Relaxed structures: InGa2As3

One point defect at a time was put into InGa2As3: Ga vacancy (site 1 of 4); Ga interstitial. The perfect cell has 24 atoms. Its lattice was held, and the atoms relaxed.

InGa2As3 (P1), relaxed in r2SCAN (VASP):
24
Lattice="0 -8.2099 0 2.3929 4.1049 -6.7231 8.3064 -2.0525 6.6988" pbc="T T T"
Ga 4.797 -4.104 -3.383
Ga 4.797 0.001 -3.383
As 7.128 -4.106 -2.559
As 3.687 -2.051 -2.588
As 7.128 -0.001 -2.559
As 3.687 2.054 -2.588
In 3.593 -6.159 0.024
Ga 10.653 -6.159 -0.02
Ga 7.151 -4.103 -0.049
In 3.593 -2.054 0.024
Ga 10.653 -2.054 -0.02
Ga 7.151 0.002 -0.049
As 9.488 -4.105 0.7
As 9.488 0 0.7
As 2.249 -8.211 0.896
As 6.078 -6.155 0.884
As 2.249 -4.106 0.896
As 6.078 -2.05 0.884
In 9.492 -4.105 3.316
In 9.492 0 3.316
Ga 5.925 -6.159 3.374
Ga 5.925 -2.054 3.374
As 8.209 -6.157 4.265
As 8.209 -2.052 4.265

InGa2As3 (P1), relaxed in PBEsol (GPAW):
24
Lattice="0 -8.2206 0 2.3888 4.1103 -6.7265 8.3121 -2.0551 6.7093" pbc="T T T"
Ga 4.796 -4.11 -3.38
Ga 4.796 0 -3.38
As 7.13 -4.11 -2.553
As 3.674 -2.054 -2.581
As 7.13 0 -2.553
As 3.674 2.056 -2.581
In 3.595 -6.166 0.023
Ga 10.659 -6.166 -0.011
Ga 7.144 -4.11 -0.045
In 3.595 -2.056 0.023
Ga 10.659 -2.055 -0.011
Ga 7.144 0 -0.045
As 9.487 -4.11 0.717
As 9.487 0 0.717
As 2.263 -8.221 0.892
As 6.068 -6.165 0.886
As 2.263 -4.111 0.892
As 6.068 -2.054 0.886
In 9.498 -4.111 3.323
In 9.498 -0.001 3.323
Ga 5.927 -6.166 3.379
Ga 5.927 -2.055 3.379
As 8.224 -6.166 4.266
As 8.224 -2.055 4.266

A neutral Ga vacancy (site 1 of 4) in InGa2As3 (P1), 24-atom cell, relaxed in r2SCAN (VASP):
23
Lattice="0 -8.2099 0 2.3929 4.1049 -6.7231 8.3064 -2.0525 6.6988" pbc="T T T"
Ga 4.771 -4.112 -3.414
Ga 4.78 -0.005 -3.391
As 7.133 -4.11 -2.574
As 3.673 -2.051 -2.558
As 7.132 -0.003 -2.574
As 3.661 2.04 -2.575
Ga 7.187 -4.116 -0.063
Ga 7.233 -0.005 -0.06
In 3.552 -6.242 0.046
Ga 10.643 -2.035 -0.044
In 3.561 -1.97 0.069
As 9.57 -4.145 0.631
As 9.599 0.093 0.617
As 2.04 -8.208 0.892
As 6.088 -6.175 0.861
As 2.264 -4.108 0.877
As 6.111 -2.044 0.893
In 9.459 -4.02 3.296
In 9.453 -0.092 3.27
Ga 5.941 -6.158 3.36
Ga 5.987 -2.058 3.4
As 8.247 -6.162 4.222
As 8.16 -2.047 4.555

A neutral Ga vacancy (site 1 of 4) in InGa2As3 (P1), 24-atom cell, relaxed in PBEsol (GPAW):
23
Lattice="0 -8.2206 0 2.3888 4.1103 -6.7265 8.3121 -2.0551 6.7093" pbc="T T T"
Ga 4.757 -4.114 -3.442
Ga 4.776 0.001 -3.387
As 7.126 -4.12 -2.575
As 3.653 -2.051 -2.554
As 7.138 -0.001 -2.562
As 3.638 2.05 -2.573
Ga 7.195 -4.124 -0.056
Ga 10.618 -2.038 -0.018
Ga 7.257 0.001 -0.044
In 3.535 -6.266 0.05
In 3.57 -1.963 0.078
As 9.611 -4.224 0.62
As 9.654 0.172 0.606
As 1.97 -8.228 0.844
As 6.071 -6.186 0.859
As 2.273 -4.111 0.868
As 6.122 -2.041 0.907
In 9.45 -4.008 3.287
In 9.444 -0.113 3.261
Ga 5.945 -6.17 3.368
Ga 6.019 -2.063 3.428
As 8.266 -6.172 4.227
As 8.188 -2.05 4.65

A neutral Ga interstitial in InGa2As3 (P1), 24-atom cell, relaxed in r2SCAN (VASP):
25
Lattice="0 -8.2099 0 2.3929 4.1049 -6.7231 8.3064 -2.0525 6.6988" pbc="T T T"
Ga 4.795 -4.109 -3.37
Ga 4.913 0.007 -3.325
As 7.103 -4.11 -2.556
As 3.704 -1.981 -2.595
As 3.697 1.983 -2.597
As 7.191 0.018 -2.528
Ga 2.389 -4.102 -1.676
Ga 7.119 -4.104 -0.065
Ga 10.647 -6.158 -0.021
Ga 10.623 -2.067 -0.023
Ga 7.154 0.002 -0.046
In 3.638 -6.227 0.083
In 3.653 -1.99 0.092
As 9.467 -4.119 0.649
As 9.496 0.001 0.65
As 2.214 -8.215 0.923
As 6.106 -6.162 0.887
As 6.125 -2.043 0.904
As 2.266 -4.107 0.96
In 9.447 -4.05 3.24
In 9.46 -0.054 3.235
Ga 5.833 -6.166 3.35
Ga 5.917 -2.03 3.379
As 8.138 -6.166 4.204
As 8.19 -2.043 4.275

A neutral Ga interstitial in InGa2As3 (P1), 24-atom cell, relaxed in PBEsol (GPAW):
25
Lattice="0 -8.2206 0 2.3888 4.1103 -6.7265 8.3121 -2.0551 6.7093" pbc="T T T"
Ga 4.788 -4.116 -3.37
Ga 4.927 0.004 -3.314
As 7.102 -4.119 -2.553
As 3.689 -1.985 -2.59
As 3.685 1.984 -2.588
As 7.213 0.02 -2.517
Ga 2.375 -4.108 -1.673
Ga 7.121 -4.103 -0.063
Ga 10.652 -6.162 -0.011
Ga 10.631 -2.067 -0.015
Ga 7.15 0.003 -0.037
In 3.633 -6.228 0.085
In 3.649 -1.999 0.089
As 9.47 -4.122 0.668
As 9.498 0.003 0.667
As 2.229 -8.228 0.916
As 6.097 -6.164 0.878
As 6.113 -2.046 0.901
As 2.278 -4.111 0.968
In 9.469 -0.054 3.247
Ga 5.826 -6.179 3.343
In 9.448 -4.062 3.254
Ga 5.926 -2.028 3.38
As 8.142 -6.179 4.2
As 8.206 -2.047 4.277
